Relaxed structures: AuAlTeSe

Hydrostatic pressure was applied to AuAlTeSe. The atoms and the lattice relaxed at each pressure.

AuAlTeSe (P4mm), unstable to distortion according to a learned potential, relaxed in r2SCAN (VASP):
{"group": "P4mm", "cell": {"a": 3.957, "c": 11.424}, "sites": [["Al", "1a", 0, 0, 0.6289], ["Al", "1b", 0.5, 0.5, 0.8886], ["Au", "1a", 0, 0, 0.1168], ["Au", "1b", 0.5, 0.5, 0.3777], ["Se", "1a", 0, 0, 0.8599], ["Se", "1b", 0.5, 0.5, 0.1013], ["Te", "1a", 0, 0, 0.3791], ["Te", "1b", 0.5, 0.5, 0.6477]]}

AuAlTeSe (P4mm), at 2 GPa, relaxed in r2SCAN (VASP):
{"group": "P4mm", "cell": {"a": 3.927, "c": 11.304}, "sites": [["Al", "1a", 0, 0, 0.6286], ["Al", "1b", 0.5, 0.5, 0.8888], ["Au", "1a", 0, 0, 0.1172], ["Au", "1b", 0.5, 0.5, 0.3764], ["Se", "1a", 0, 0, 0.8608], ["Se", "1b", 0.5, 0.5, 0.1031], ["Te", "1a", 0, 0, 0.3785], ["Te", "1b", 0.5, 0.5, 0.6467]]}

AuAlTeSe (P4mm), at 2 GPa, relaxed in PBEsol (GPAW):
{"group": "P4mm", "cell": {"a": 3.902, "c": 11.152}, "sites": [["Al", "1a", 0, 0, 0.6273], ["Al", "1b", 0.5, 0.5, 0.8895], ["Au", "1a", 0, 0, 0.1159], ["Au", "1b", 0.5, 0.5, 0.3762], ["Se", "1a", 0, 0, 0.8627], ["Se", "1b", 0.5, 0.5, 0.1094], ["Te", "1a", 0, 0, 0.3753], ["Te", "1b", 0.5, 0.5, 0.6438]]}

AuAlTeSe (P4mm), at 4 GPa, relaxed in r2SCAN (VASP):
{"group": "P4mm", "cell": {"a": 3.901, "c": 11.203}, "sites": [["Al", "1a", 0, 0, 0.6282], ["Al", "1b", 0.5, 0.5, 0.889], ["Au", "1a", 0, 0, 0.1173], ["Au", "1b", 0.5, 0.5, 0.3756], ["Se", "1a", 0, 0, 0.8614], ["Se", "1b", 0.5, 0.5, 0.1045], ["Te", "1a", 0, 0, 0.3779], ["Te", "1b", 0.5, 0.5, 0.6461]]}

AuAlTeSe (P4mm), at 4 GPa, relaxed in PBEsol (GPAW):
{"group": "P4mm", "cell": {"a": 3.877, "c": 11.062}, "sites": [["Al", "1a", 0, 0, 0.627], ["Al", "1b", 0.5, 0.5, 0.8897], ["Au", "1a", 0, 0, 0.1158], ["Au", "1b", 0.5, 0.5, 0.3758], ["Se", "1a", 0, 0, 0.8629], ["Se", "1b", 0.5, 0.5, 0.1104], ["Te", "1a", 0, 0, 0.375], ["Te", "1b", 0.5, 0.5, 0.6434]]}

AuAlTeSe (P4mm), at 8 GPa, relaxed in r2SCAN (VASP):
{"group": "P4mm", "cell": {"a": 3.855, "c": 11.037}, "sites": [["Al", "1a", 0, 0, 0.6277], ["Al", "1b", 0.5, 0.5, 0.8892], ["Au", "1a", 0, 0, 0.1174], ["Au", "1b", 0.5, 0.5, 0.3744], ["Se", "1a", 0, 0, 0.8622], ["Se", "1b", 0.5, 0.5, 0.1067], ["Te", "1a", 0, 0, 0.3773], ["Te", "1b", 0.5, 0.5, 0.6451]]}

AuAlTeSe (P4mm), at 8 GPa, relaxed in PBEsol (GPAW):
{"group": "P4mm", "cell": {"a": 3.833, "c": 10.914}, "sites": [["Al", "1a", 0, 0, 0.6265], ["Al", "1b", 0.5, 0.5, 0.8899], ["Au", "1a", 0, 0, 0.1156], ["Au", "1b", 0.5, 0.5, 0.3754], ["Se", "1a", 0, 0, 0.8631], ["Se", "1b", 0.5, 0.5, 0.112], ["Te", "1a", 0, 0, 0.3746], ["Te", "1b", 0.5, 0.5, 0.6428]]}
